Relaxed structures: C

In pure C, one C atom in 54 was replaced by Be, Ni or Se. All runs used one cell of 54 atoms, in which the atoms and the lattice relaxed.

C (Fd-3m), relaxed in WC (GPAW):
{"group": "Fd-3m", "origin": 2, "cell": {"a": 3.551}, "sites": [["C", "8b", 0.125, 0.125, 0.625]]}

Be substituting for C in C (Fd-3m), 1 in 54, spin-polarized, relaxed in r2SCAN (VASP):
{"group": "F-43m", "cell": {"a": 10.737}, "sites": [["Be", "4d", 0.25, 0.25, 0.75], ["C", "4b", 0, 0, 0.5], ["C", "16e", 0.0834, 0.0834, 0.0834], ["C", "16e", 0.0834, 0.0834, 0.4166], ["C", "16e", 0.16, 0.16, 0.84], ["C", "16e", 0.1667, 0.1667, 0.1667], ["C", "24f", 0, 0, 0.1667], ["C", "24g", 0.0833, 0.25, 0.25], ["C", "48h", 0, 0.1669, 0.3331], ["C", "48h", 0.0832, 0.0832, 0.7506]]}

Be substituting for C in C (Fd-3m), 1 in 54, spin-polarized, relaxed in PBEsol (VASP) (doubtful):
{"group": "F-43m", "cell": {"a": 10.715}, "sites": [["Be", "4d", 0.25, 0.25, 0.75], ["C", "4b", 0, 0, 0.5], ["C", "16e", 0.0834, 0.0834, 0.4166], ["C", "16e", 0.0834, 0.0834, 0.0834], ["C", "16e", 0.1599, 0.1599, 0.8401], ["C", "16e", 0.1667, 0.1667, 0.1667], ["C", "24f", 0, 0, 0.1668], ["C", "24g", 0.0833, 0.25, 0.25], ["C", "48h", 0, 0.1668, 0.6668], ["C", "48h", 0.0832, 0.0832, 0.7505]]}

Ni substituting for C in C (Fd-3m), 1 in 54, spin-polarized, relaxed in r2SCAN (VASP):
{"group": "F-43m", "cell": {"a": 10.787}, "sites": [["C", "4b", 0, 0, 0.5], ["C", "16e", 0.0835, 0.0835, 0.4165], ["C", "16e", 0.0835, 0.0835, 0.0835], ["C", "16e", 0.1557, 0.1557, 0.8443], ["C", "16e", 0.1667, 0.1667, 0.1667], ["C", "24f", 0, 0, 0.1671], ["C", "24g", 0.0834, 0.25, 0.25], ["C", "48h", 0.0002, 0.1669, 0.3331], ["C", "48h", 0.0821, 0.0821, 0.751], ["Ni", "4d", 0.25, 0.25, 0.75]]}

Ni substituting for C in C (Fd-3m), 1 in 54, spin-polarized, relaxed in PBEsol (VASP) (doubtful):
{"group": "F-43m", "cell": {"a": 10.763}, "sites": [["C", "4b", 0, 0, 0.5], ["C", "16e", 0.0835, 0.0835, 0.4165], ["C", "16e", 0.0835, 0.0835, 0.0835], ["C", "16e", 0.1554, 0.1554, 0.8446], ["C", "16e", 0.1667, 0.1667, 0.1667], ["C", "24f", 0, 0, 0.1668], ["C", "24g", 0.0834, 0.25, 0.25], ["C", "48h", 0.0002, 0.1669, 0.3331], ["C", "48h", 0.0823, 0.0823, 0.7507], ["Ni", "4d", 0.25, 0.25, 0.75]]}

Se substituting for C in C (Fd-3m), 1 in 54, spin-polarized, relaxed in r2SCAN (VASP):
{"group": "F-43m", "cell": {"a": 10.844}, "sites": [["C", "4b", 0, 0, 0.5], ["C", "16e", 0.0835, 0.0835, 0.4165], ["C", "16e", 0.0835, 0.0835, 0.0835], ["C", "16e", 0.1525, 0.1525, 0.8475], ["C", "16e", 0.1668, 0.1668, 0.1668], ["C", "24f", 0, 0, 0.1669], ["C", "24g", 0.0838, 0.25, 0.25], ["C", "48h", 0.0004, 0.1671, 0.3329], ["C", "48h", 0.0808, 0.0808, 0.7514], ["Se", "4d", 0.25, 0.25, 0.75]]}

Se substituting for C in C (Fd-3m), 1 in 54, spin-polarized, relaxed in PBEsol (VASP):
{"group": "F-43m", "cell": {"a": 10.822}, "sites": [["C", "4b", 0, 0, 0.5], ["C", "16e", 0.0834, 0.0834, 0.4166], ["C", "16e", 0.0835, 0.0835, 0.0835], ["C", "16e", 0.1516, 0.1516, 0.8484], ["C", "16e", 0.1668, 0.1668, 0.1668], ["C", "24f", 0, 0, 0.1669], ["C", "24g", 0.0838, 0.25, 0.25], ["C", "48h", 0.0003, 0.167, 0.333], ["C", "48h", 0.0808, 0.0808, 0.7512], ["Se", "4d", 0.25, 0.25, 0.75]]}

Se substituting for C in C (Fd-3m), 1 in 54, spin-polarized, relaxed in WC (GPAW):
{"group": "F-43m", "cell": {"a": 10.806}, "sites": [["C", "4b", 0, 0, 0.5], ["C", "16e", 0.0835, 0.0835, 0.4165], ["C", "16e", 0.0835, 0.0835, 0.0835], ["C", "16e", 0.1516, 0.1516, 0.8484], ["C", "16e", 0.1668, 0.1668, 0.1668], ["C", "24f", 0, 0, 0.1669], ["C", "24g", 0.0838, 0.25, 0.25], ["C", "48h", 0.0003, 0.167, 0.333], ["C", "48h", 0.0808, 0.0808, 0.7512], ["Se", "4d", 0.25, 0.25, 0.75]]}
